Relaxed structures: CdSn3O4

In CdSn3O4, every Cd atom was replaced by Cu or Zn. Each began in the structure of CdSn3O4, and the atoms and the lattice relaxed within its symmetry.

CdSn3O4 (P4mm), unstable to distortion according to a learned potential, relaxed in PBE+D3(BJ) (VASP):
{"group": "P4mm", "cell": {"a": 5.419, "c": 4.597}, "sites": [["Cd", "1a", 0, 0, 0.7467], ["O", "4d", 0.2557, 0.2557, 0.0047], ["Sn", "1b", 0.5, 0.5, 0.7534], ["Sn", "2c", 0, 0.5, 0.2404]]}

CuSn3O4 (P4mm), spin-polarized, not the ground state, relaxed in PBE+D3(BJ) (VASP):
{"group": "P4mm", "cell": {"a": 5.411, "c": 4.636}, "sites": [["Cu", "1a", 0, 0, 0.8936], ["O", "4d", 0.2509, 0.2509, 0.9802], ["Sn", "1b", 0.5, 0.5, 0.7254], ["Sn", "2c", 0, 0.5, 0.2302]]}

ZnSn3O4 (P4mm), unstable to distortion according to a learned potential, relaxed in PBE+D3(BJ) (VASP):
{"group": "P4mm", "cell": {"a": 5.432, "c": 4.661}, "sites": [["O", "4d", 0.2513, 0.2513, 0.9868], ["Sn", "1b", 0.5, 0.5, 0.7334], ["Sn", "2c", 0, 0.5, 0.2303], ["Zn", "1a", 0, 0, 0.8587]]}

ZnSn3O4 (P4mm), held on the lattice of CdSn3O4, relaxed in PBE+D3(BJ) (VASP):
{"group": "P4mm", "cell": {"a": 5.419, "c": 4.597}, "sites": [["O", "4d", 0.2512, 0.2512, 0.987], ["Sn", "1b", 0.5, 0.5, 0.7306], ["Sn", "2c", 0, 0.5, 0.2338], ["Zn", "1a", 0, 0, 0.8539]]}
